Crystal record: Sr2RuGaO6 (Fm-3m)

This crystal was derived from Sr2RuAlO6 (Fm-3m) by replacing Al by Ga.

The geometry is from r2SCAN (our DFT code, 500 eV cutoff) under symmetry constraints. Values from the hybrid HSE06 (our DFT code) and PBEsol (our DFT code) follow a separate relaxation.

Computing times, on virtual CPUs of a shared AMD EPYC server
Method | k-points | One run
r2SCAN (our DFT code) | 7×7×7 | 56 s on 1 CPU
PBEsol (our DFT code) | 7×7×7 | 33 s on 1 CPU
r2SCAN (our DFT code, second run) | 7×7×7 | 27 s on 1 CPU
SCAN+rVV10 (VASP) | 7×7×7 | not given
HSE06 (our DFT code) | 3×3×3 | 42 s on 1 CPU
HSE12s (our DFT code) | 3×3×3 | 39 s on 1 CPU
PBEsol+DMFT (w2dynamics) | 12×12×12 | not given
One run is the wall time to compute the 10-atom cell from scratch, at fixed geometry with those k-points, plus any analysis of its bands, orbitals and charges, which differs between methods. Semilocal runs correct the energies, forces and stresses of HSE06 (our DFT code) and HSE12s (our DFT code) for a coarse k-mesh, and a single run's time leaves them out. DMFT's k-points and times are for primitive cells, which can have fewer atoms, and one run covers its bands and all the iterations of its loop.

A machine-learned potential finds that this structure, once disturbed, distorts and gains at least 7 meV per atom. The HSE06 k-mesh is coarse, which can put its gap about 0.05 eV off. Bulk Sr2RuGaO6 was computed with parallel spins. At its relaxed geometry under PBEsol, the lower of two antiparallel starts ends about 110 meV per magnetic atom lower, so the moment, gap and stability given are not the ground state's. A review of the runs doubts the band gap and spin moment per atom from PBEsol (CP2K), as a missing or small moment may come from starting with too little spin, or none.

The crystal is cubic (Fm-3m). Its primitive cell in POSCAR format:
Sr2RuGaO6
1.0
-2.7591 -2.7591 3.902
-2.7591 2.7591 3.902
-5.5183 0 0
O Ga Sr Ru
6 1 2 1
Direct
0.7489 0.2511 0.2511
0.2511 0.7489 0.7489
0.2511 0.7489 0.2511
0.7489 0.2511 0.7489
0.2511 0.2511 0.7489
0.7489 0.7489 0.2511
0 0 0
0.25 0.25 0.25
0.75 0.75 0.75
0.5 0.5 0.5

Property | Method and value
Band gap (eV) | r2SCAN gives 0.78, HSE06 gives 2.08, PBEsol gives 0.00
Formation energy (eV/atom) | r2SCAN gives −2.286, HSE06 gives −2.093, PBEsol gives −2.095
Spin moment per atom (μB) | r2SCAN gives 0.30, HSE06 gives 0.30, PBEsol gives 0.29
Volume per atom (Å³) | r2SCAN gives 11.88, HSE06 gives 11.80, PBEsol gives 11.77

In r2SCAN the valence edge is mainly O p and Ru d; the conduction edge is mainly Ru d and O p. Local-orbital PBEsol in the program CP2K disagrees on the spin moment per atom, giving 0.00 μB. The hybrid HSE12s in our DFT code disagrees on the band gap, giving 2.64 eV. Dynamical mean-field theory (PBEsol+DMFT in w2dynamics; U = 4.8 eV and J = 0.62 eV on Ru d; a static U of 8 eV on O p) describes the paramagnet at 600 K. Such results depend on U and J, and a gap is typically 0.6 eV off. The paramagnet is an insulator, whose states are 52% Ru d just below the gap and 73% just above. It has a gap of about 1.1 eV and unscreened d moments of up to 2.3 μB.

At 0 K, r2SCAN finds it unstable in this magnetic order.